Relaxed structures: Y2CoAl

In Y2CoAl, one Al atom in 8 was replaced by Si or Hg. All runs used one cell of 32 atoms, in which the atoms and the lattice relaxed.

Y2CoAl (P4/mmm), spin-polarized, relaxed in PBEsol:
{"group": "P4/mmm", "cell": {"a": 3.396, "c": 7.112}, "sites": [["Al", "1d", 0.5, 0.5, 0.5], ["Co", "1c", 0.5, 0.5, 0], ["Y", "2g", 0, 0, 0.2246]]}

Si substituting for Al in Y2CoAl (P4/mmm), 1 in 8, spin-polarized, relaxed in PBEsol:
{"group": "I4/mmm", "cell": {"a": 9.587, "c": 14.178}, "sites": [["Al", "2b", 0, 0, 0.5], ["Al", "4c", 0, 0.5, 0], ["Al", "8h", 0.2426, 0.2426, 0.5], ["Co", "4d", 0, 0.5, 0.25], ["Co", "4e", 0, 0, 0.2512], ["Co", "8f", 0.25, 0.25, 0.25], ["Si", "2a", 0, 0, 0], ["Y", "16n", 0, 0.2467, 0.1338], ["Y", "16n", 0, 0.2509, 0.36]]}

Si substituting for Al in Y2CoAl (P4/mmm), 1 in 8, spin-polarized, relaxed in r2SCAN (doubtful):
{"group": "I4/mmm", "cell": {"a": 9.836, "c": 14.312}, "sites": [["Al", "2b", 0, 0, 0.5], ["Al", "4c", 0, 0.5, 0], ["Al", "8h", 0.2422, 0.2422, 0.5], ["Co", "4d", 0, 0.5, 0.25], ["Co", "4e", 0, 0, 0.2514], ["Co", "8f", 0.25, 0.25, 0.25], ["Si", "2a", 0, 0, 0], ["Y", "16n", 0, 0.2473, 0.1319], ["Y", "16n", 0, 0.2509, 0.3623]]}

Si substituting for Al in Y2CoAl (P4/mmm), 1 in 8, spin-polarized, relaxed in HSE06 (doubtful):
{"group": "I4/mmm", "cell": {"a": 9.925, "c": 14.36}, "sites": [["Al", "2b", 0, 0, 0.5], ["Al", "4c", 0, 0.5, 0], ["Al", "8h", 0.2425, 0.2425, 0.5], ["Co", "4d", 0, 0.5, 0.25], ["Co", "4e", 0, 0, 0.2518], ["Co", "8f", 0.25, 0.25, 0.25], ["Si", "2a", 0, 0, 0], ["Y", "16n", 0, 0.2475, 0.131], ["Y", "16n", 0, 0.2511, 0.3638]]}

Hg substituting for Al in Y2CoAl (P4/mmm), 1 in 8, spin-polarized, relaxed in PBEsol:
{"group": "I4/mmm", "cell": {"a": 9.596, "c": 14.334}, "sites": [["Al", "2b", 0, 0, 0.5], ["Al", "4c", 0, 0.5, 0], ["Al", "8h", 0.2471, 0.2471, 0.5], ["Co", "4d", 0, 0.5, 0.25], ["Co", "4e", 0, 0, 0.2524], ["Co", "8f", 0.25, 0.25, 0.25], ["Hg", "2a", 0, 0, 0], ["Y", "16n", 0, 0.2499, 0.3621], ["Y", "16n", 0, 0.2509, 0.1388]]}

Hg substituting for Al in Y2CoAl (P4/mmm), 1 in 8, spin-polarized, relaxed in r2SCAN (doubtful):
{"group": "I4/mmm", "cell": {"a": 9.861, "c": 14.415}, "sites": [["Al", "2b", 0, 0, 0.5], ["Al", "4c", 0, 0.5, 0], ["Al", "8h", 0.2466, 0.2466, 0.5], ["Co", "4d", 0, 0.5, 0.25], ["Co", "4e", 0, 0, 0.2514], ["Co", "8f", 0.25, 0.25, 0.25], ["Hg", "2a", 0, 0, 0], ["Y", "16n", 0, 0.2498, 0.3642], ["Y", "16n", 0, 0.2515, 0.1361]]}

Hg substituting for Al in Y2CoAl (P4/mmm), 1 in 8, spin-polarized, relaxed in HSE06 (doubtful):
{"group": "I4/mmm", "cell": {"a": 9.953, "c": 14.457}, "sites": [["Al", "2b", 0, 0, 0.5], ["Al", "4c", 0, 0.5, 0], ["Al", "8h", 0.247, 0.247, 0.5], ["Co", "4d", 0, 0.5, 0.25], ["Co", "4e", 0, 0, 0.2509], ["Co", "8f", 0.25, 0.25, 0.25], ["Hg", "2a", 0, 0, 0], ["Y", "16n", 0, 0.2501, 0.3654], ["Y", "16n", 0, 0.2519, 0.1349]]}
